Crystal record: As3Te2S2 (C2/m)

As3Te2S2 was derived from Bi3Te2S2 (C2/m) by replacing Bi by As.

PBEsol: plane-wave DFT (VASP), gave the structure
PET-MAD-S 1.6: machine-learned potential, relaxed for itself
r2SCAN: meta-GGA DFT (VASP), relaxed for itself

Computing times, on virtual CPUs of a shared Intel Xeon server
Method | k-points | One run
PBEsol (VASP) | 9×6×9 | 3.5 min on 1 CPU
r2SCAN (VASP) | 9×6×9 | 3.6 min on 4 CPUs
PET-MAD-S 1.6 | n/a | under 1 s on 1 CPU
One run is the wall time to compute the 7-atom cell from scratch, at fixed geometry with those k-points, plus any analysis of its bands, orbitals and charges, which differs between methods.

A machine-learned potential finds that this structure, once disturbed, distorts and gains at least 29 meV per atom. The formation energy's elemental references include the S8 molecule. The density of states is a broadened average over interpolated bands, and can be 20% or more from the value at the Fermi level itself.

The crystal is monoclinic (C2/m). Its primitive cell in JSON:
{"lattice_angstrom": [[0.0, 3.9388, 0.0], [-2.0539, 0.0, 6.0392], [7.1474, -1.9694, 0.3189]], "species": ["S", "S", "Te", "Te", "As", "As", "As"], "fractional": [[0.1505, 0.8528, 0.301], [0.8495, 0.1472, 0.699], [0.3917, 0.6911, 0.7833], [0.6083, 0.3089, 0.2167], [0.0, 0.0, 0.0], [0.2418, 0.2262, 0.4835], [0.7582, 0.7738, 0.5165]]}

Property | PBEsol | PET-MAD-S 1.6 | r2SCAN
Formation energy (eV/atom) | 0.046 | 0.089 | 0.100
Volume per atom (Å³) | 24.66 | 26.18 | 26.71
Bulk modulus (GPa) | n/a | 20 | n/a
Density of states at E_F (states/eV per atom) | 0.38 | n/a | 0.38

It has no band gap in PBEsol.

At 0 K, PET-MAD-S 1.6 finds it unstable, with imaginary vibration at the zone centre (down to 94i cm⁻¹). In PBEsol it is unstable against its elements.